Relaxed structures: SiC

The amount of Sb in strained SiC was varied, by putting it in place of one Si atom in cells of 36, 16 and 8 atoms. In each cell the atoms and the lattice normal to the strained plane relaxed.

Sb substituting for Si in SiC (P63mc), under -0.75% of biaxial strain in the (0001) plane, 5.56% Sb, relaxed in PBEsol (GPAW):
{"group": "R3m", "cell": {"a": 9.157, "c": 15.404}, "sites": [["C", "3a", 0, 0, 0.2643], ["C", "3a", 0, 0, 0.5859], ["C", "3a", 0, 0, 0.9307], ["C", "9b", 0.2131, 0.4263, 0.4357], ["C", "9b", 0.222, 0.444, 0.7646], ["C", "9b", 0.222, 0.4441, 0.0967], ["C", "18c", 0.0013, 0.3333, 0.2653], ["Sb", "3a", 0, 0, 0.7193], ["Si", "3a", 0, 0, 0.0551], ["Si", "3a", 0, 0, 0.3877], ["Si", "9b", 0.2201, 0.4402, 0.2185], ["Si", "9b", 0.2207, 0.4414, 0.558], ["Si", "9b", 0.2221, 0.1111, 0.2218], ["Si", "18c", 0.0003, 0.3368, 0.7215]]}

Sb substituting for Si in SiC (P63mc), under -0.75% of biaxial strain in the (0001) plane, 12.5% Sb, relaxed in PBEsol (GPAW):
16
Lattice="-3.0524 0.02 -5.2331 3.0524 0.02 -5.2331 -3.0524 -5.2869 0.0205" pbc="T T T"
C 0 -1.719 -8.491
Si -1.529 -0.847 -7.84
Sb -3.052 -3.433 -7.747
C 0 -3.519 -5.892
C -1.548 -0.883 -5.933
C 1.548 -0.883 -5.933
C -3.052 -3.527 -5.676
Si 0 -1.723 -5.285
Si -4.596 -4.432 -5.19
Si -1.508 -4.432 -5.19
Si -3.052 -1.729 -5.163
C 0 -1.583 -3.407
C -4.501 -4.445 -3.31
C -1.604 -4.445 -3.31
Si -3.052 -3.51 -2.592
Si -1.523 -0.867 -2.607

Sb substituting for Si in SiC (P63mc), under -0.75% of biaxial strain in the (0001) plane, 25% Sb, spin-polarized, relaxed in PBEsol (GPAW):
8
Lattice="3.0524 0 0 -1.5262 2.6434 0 0 0 11.5517" pbc="T T T"
C 1.526 0.881 1.576
Sb 0 1.762 2.699
C 0 1.762 5.691
Si 1.526 0.881 6.171
C 1.526 0.881 8.117
Si 0 1.762 8.724
C 0 1.762 10.638
Si 1.526 0.881 11.254
